Relaxed structures: ScSb3Se3Te3

Hydrostatic pressure was applied to ScSb3Se3Te3. The atoms and the lattice relaxed at each pressure.

ScSb3Se3Te3 (Cm), unstable to distortion according to a learned potential, relaxed in PBE (VASP):
{"group": "Cm", "cell": {"a": 14.681, "b": 4.057, "c": 11.239, "beta": 94.55}, "sites": [["Sb", "2a", 0.0207, 0, 0.7848], ["Sb", "2a", 0.2317, 0, 0.1925], ["Sb", "2a", 0.2689, 0.5, 0.8447], ["Sc", "2a", 0.4623, 0.5, 0.1809], ["Se", "2a", 0.0516, 0.5, 0.2787], ["Se", "2a", 0.1901, 0, 0.7019], ["Se", "2a", 0.3672, 0, 0.0392], ["Te", "2a", 0.1289, 0.5, 0.0057], ["Te", "2a", 0.3272, 0.5, 0.3485], ["Te", "2a", 0.4514, 0, 0.6231]]}

ScSb3Se3Te3 (Cm), at 1 GPa, relaxed in PBE (VASP):
{"group": "Cm", "cell": {"a": 14.265, "b": 4.03, "c": 10.555, "beta": 92.52}, "sites": [["Sb", "2a", 0.0186, 0, 0.7835], ["Sb", "2a", 0.2283, 0, 0.2055], ["Sb", "2a", 0.2731, 0.5, 0.831], ["Sc", "2a", 0.4694, 0.5, 0.1781], ["Se", "2a", 0.0488, 0.5, 0.3], ["Se", "2a", 0.1922, 0, 0.6837], ["Se", "2a", 0.3685, 0, 0.0356], ["Te", "2a", 0.1257, 0.5, 0.0075], ["Te", "2a", 0.3273, 0.5, 0.3627], ["Te", "2a", 0.4482, 0, 0.6125]]}

ScSb3Se3Te3 (Cm), at 2 GPa, relaxed in PBE (VASP):
{"group": "Cm", "cell": {"a": 14.083, "b": 4.007, "c": 10.238, "beta": 92.03}, "sites": [["Sb", "2a", 0.0176, 0, 0.7855], ["Sb", "2a", 0.2268, 0, 0.2123], ["Sb", "2a", 0.2747, 0.5, 0.8238], ["Sc", "2a", 0.4754, 0.5, 0.1742], ["Se", "2a", 0.0488, 0.5, 0.3101], ["Se", "2a", 0.1909, 0, 0.6744], ["Se", "2a", 0.3682, 0, 0.0339], ["Te", "2a", 0.124, 0.5, 0.0081], ["Te", "2a", 0.3296, 0.5, 0.3674], ["Te", "2a", 0.4439, 0, 0.6104]]}

ScSb3Se3Te3 (Cm), at 3 GPa, relaxed in PBE (VASP):
{"group": "Cm", "cell": {"a": 13.985, "b": 3.986, "c": 10.001, "beta": 91.86}, "sites": [["Sb", "2a", 0.0179, 0, 0.7878], ["Sb", "2a", 0.2255, 0, 0.2165], ["Sb", "2a", 0.2762, 0.5, 0.8173], ["Sc", "2a", 0.4789, 0.5, 0.1725], ["Se", "2a", 0.0496, 0.5, 0.3176], ["Se", "2a", 0.1891, 0, 0.6667], ["Se", "2a", 0.3679, 0, 0.033], ["Te", "2a", 0.1238, 0.5, 0.0075], ["Te", "2a", 0.3309, 0.5, 0.371], ["Te", "2a", 0.4403, 0, 0.6101]]}
